Relaxed structures: LiAgCl2

Films of LiAgCl2 with (11-20) faces were cut to different thicknesses. Each has the bulk's composition, and bare surfaces. Indices refer to the conventional cell of the ordered crystal (R3m). On the cubic axes of the simpler crystal in which Li and Ag aren't told apart, (11-20) is of the type {110}. The in-plane lattice was held at the bulk's, and all atoms relaxed.

LiAgCl2 (R3m), relaxed in PBEsol (GPAW):
{"group": "R3m", "cell": {"a": 4.003, "c": 19.783}, "sites": [["Ag", "3a", 0, 0, 0.6204], ["Cl", "3a", 0, 0, 0.008], ["Cl", "3a", 0, 0, 0.494], ["Li", "3a", 0, 0, 0.1275]]}

LiAgCl2 (R3m), relaxed in vdW-DF-cx (SIESTA):
{"group": "R3m", "cell": {"a": 4.027, "c": 20.41}, "sites": [["Ag", "3a", 0, 0, 0.6192], ["Cl", "3a", 0, 0, 0.0094], ["Cl", "3a", 0, 0, 0.4945], ["Li", "3a", 0, 0, 0.1268]]}

The (11-20) surface of LiAgCl2 (R3m), 4.0 Å film, relaxed in PBEsol (GPAW):
8
Lattice="6.9878 -0.0063 0 -2.2867 6.5445 0 0 0 14.9945" pbc="T T F"
Cl 3.56 0.408 6.529
Cl -0.339 2.856 6.534
Ag 5.678 0.001 7.493
Li 1.615 1.632 7.54
Ag 4.535 3.273 7.502
Li 0.471 4.905 7.454
Cl 2.416 3.68 8.466
Cl -1.482 6.129 8.46

The (11-20) surface of LiAgCl2 (R3m), 4.0 Å film, relaxed in vdW-DF-cx (SIESTA):
8
Lattice="7.1926 0.0515 0 -2.2996 6.5813 0 0 0 14.9945" pbc="T T F"
Cl 3.661 0.499 6.521
Cl -0.316 2.823 6.521
Li 0.524 4.952 7.378
Ag 5.843 0.042 7.497
Ag 4.694 3.333 7.497
Li 1.674 1.661 7.617
Cl 2.512 3.79 8.474
Cl -1.466 6.114 8.473

The (11-20) surface of LiAgCl2 (R3m), 6.0 Å film, relaxed in PBEsol (GPAW):
12
Lattice="6.9878 -0.0063 0 -2.2867 6.5445 0 0 0 16.9889" pbc="T T F"
Cl -0.921 3.356 6.234
Cl 1.127 6.465 6.553
Li 1.162 4.187 6.784
Ag 5.481 1.123 7.062
Li 2.328 0.719 8.494
Cl 2.401 3.149 8.494
Ag 4.981 3.676 8.494
Cl -2.155 6.337 8.494
Ag 5.481 1.123 9.927
Li 1.162 4.187 10.205
Cl 1.127 6.465 10.436
Cl -0.921 3.356 10.755

The (11-20) surface of LiAgCl2 (R3m), 6.0 Å film, relaxed in vdW-DF-cx (SIESTA):
12
Lattice="7.1926 0.0515 0 -2.2996 6.5813 0 0 0 16.9889" pbc="T T F"
Cl -0.939 3.362 6.195
Cl 1.198 6.57 6.506
Li 1.202 4.228 6.733
Ag 5.666 1.106 7.016
Li 2.422 0.793 8.494
Cl 2.507 3.241 8.494
Ag 5.16 3.729 8.494
Cl -2.103 6.399 8.494
Ag 5.666 1.106 9.973
Li 1.202 4.228 10.256
Cl 1.198 6.57 10.483
Cl -0.939 3.362 10.794

The (11-20) surface of LiAgCl2 (R3m), 8.0 Å film, relaxed in PBEsol (GPAW):
16
Lattice="6.9878 -0.0063 0 -2.2867 6.5445 0 0 0 18.9834" pbc="T T F"
Cl -0.929 3.351 6.146
Cl 1.196 6.526 6.613
Li 1.065 4.253 6.844
Ag 5.558 1.179 7.191
Ag 4.753 3.768 8.249
Li 2.355 0.784 8.469
Cl 2.295 3.183 8.528
Cl -2.124 6.384 8.571
Cl -0.981 3.112 10.412
Li 1.212 4.056 10.514
Cl 1.151 6.455 10.455
Ag 5.896 0.496 10.735
Ag 4.414 4.452 11.793
Li 2.208 0.981 12.139
Cl 2.34 3.253 12.37
Cl 0.214 0.078 12.838

The (11-20) surface of LiAgCl2 (R3m), 8.0 Å film, relaxed in vdW-DF-cx (SIESTA):
16
Lattice="7.1926 0.0515 0 -2.2996 6.5813 0 0 0 18.9834" pbc="T T F"
Cl -0.907 3.232 6.124
Cl 3.576 0.091 6.557
Li 1.028 4.354 6.824
Ag 5.763 1.079 7.313
Ag 4.868 3.828 8.159
Li 2.426 0.915 8.427
Cl 2.382 3.337 8.535
Cl -2.011 6.38 8.697
Cl -0.861 3.089 10.286
Cl 3.532 0.046 10.448
Li 1.276 4.205 10.556
Ag 6.018 0.537 10.824
Ag 4.613 4.37 11.671
Li 2.178 1.063 12.16
Cl 2.427 3.382 12.426
Cl -2.057 6.522 12.859
